Orthorhombic Y2Sc3Ga2N7 from first principles

Y2Sc3Ga2N7 was modelled from Y2Sc3In2N7 (Imm2; itself made from ScN by substitution) by replacing In by Ga.

How was it computed?
Structure relaxed by PBE in the program VASP. Also run on that structure: mBJ (VASP). Relaxed separately: the machine-learned potential PET-MAD-S 1.6+D3(BJ).

Computing times, on virtual CPUs of a shared server
Method | k-points | One run
PBE (VASP) | 8×8×8 | 3.7 min on 6 CPUs
mBJ (VASP) | 8×8×8 | 24 min on 12 CPUs
PET-MAD-S 1.6+D3(BJ) | n/a | under 1 s on 1 CPU
One run is the wall time to compute the 14-atom cell from scratch, at fixed geometry with those k-points, plus any analysis of its bands, orbitals and charges, which differs between methods.

What does the calculation predict?
Method | Band gap (eV) | Formation energy (eV/atom) | Volume per atom (Å³) | Harmonic-mean hole mass (m_e)
PBE | 0.78 | −1.221 | 12.06 | 0.43
mBJ | 1.73 | n/a | n/a | n/a
PET-MAD-S 1.6+D3(BJ) | n/a | −1.571 | 11.70 | n/a

In PBE the gap is indirect; the valence edge is mainly N p; the conduction edge is mainly Sc d and Y d.

What is known of its stability?
At 0 K, PET-MAD-S 1.6+D3(BJ) finds it unstable, with imaginary vibration at the zone centre (down to 140i cm⁻¹).

Where are the atoms?
Orthorhombic, Imm2 (No. 44), with a = 3.220 Å, b = 4.697 Å, c = 22.333 Å
N 2b (0, 1/2, 0.0015), 2b (0, 1/2, 0.4219), 2b (1/2, 0, 0.3613), 2b (0, 1/2, 0.2845), 2b (1/2, 0, 0.2081), 2b (0, 1/2, 0.1433), 2b (1/2, 0, 0.0770)
Sc 2a (0, 0, 0.4275), 2a (0, 0, 0.7117), 2a (0, 0, 0.5752)
Y 2a (0, 0, 0.0010), 2a (0, 0, 0.2857)
Ga 2a (0, 0, 0.8578), 2a (0, 0, 0.1436)

Y has 6 N at 2.33 to 2.39 Å; Sc has 6 N at 2.19 to 2.35 Å; Ga has 6 N at 2.15 to 2.35 Å.